Crystal record: Y5Au4Al (P4/mmm)

The starting structure is a calculated one from the Alexandria database (agm003640169).

Our DFT code relaxed the cell in r2SCAN, with our DFT code's soft PAW datasets, plane waves to 500 eV, Gaussian smearing of 0.1 eV. A copy was also relaxed with PBEsol (our DFT code) and the machine-learned potential PET-OMat-S.

Computing times, on virtual CPUs of a shared AMD EPYC server
Method | k-points | One run
r2SCAN (our DFT code) | 9×9×2 | 61 s on 1 CPU
r2SCAN (VASP) | 9×9×2 | not given
PBEsol (our DFT code) | 9×9×2 | 36 s on 1 CPU
r2SCAN+SOC (our DFT code) | 9×9×2 | 60 s on 2 CPUs
mBEEF (VASP) | 9×9×2 | not given
HSE06 (our DFT code) | 9×9×2 | 42 s on 8 CPUs
PET-OMat-S | n/a | under 1 s on 1 CPU
One run is the wall time to compute the 10-atom cell from scratch, at fixed geometry with those k-points, plus any analysis of its bands, orbitals and charges, which differs between methods.

The density of states is a broadened average over interpolated bands, and can be 20% or more from the value at the Fermi level itself.

Property | r2SCAN | PBEsol | PET-OMat-S
Formation energy (eV/atom) | −0.842 | −0.781 | −0.791
Volume per atom (Å³) | 23.18 | 22.48 | 23.42
Bulk modulus (GPa) | n/a | 89 | 76
Density of states at E_F (states/eV per atom) | 0.51 | 0.59 | n/a
Shear modulus (GPa) | n/a | 35 | 27
Debye temperature from elasticity (K) | n/a | 231 | 205
Highest phonon at Γ (cm⁻¹) | n/a | 233 | 221

It has no band gap in r2SCAN. It has none in HSE06 either.

At 0 K, PBEsol finds no imaginary vibration at the zone centre.

The crystal is tetragonal (P4/mmm). Its primitive cell in POSCAR format:
Y5Au4Al
1.0
3.5928 0 0
0 3.5928 0
0 0 17.9551
Al Y Au
1 5 4
Direct
0.5 0.5 0.5
0 0 0
0 0 0.1986
0 0 0.8014
0 0 0.3965
0 0 0.6035
0.5 0.5 0.0985
0.5 0.5 0.9015
0.5 0.5 0.3006
0.5 0.5 0.6994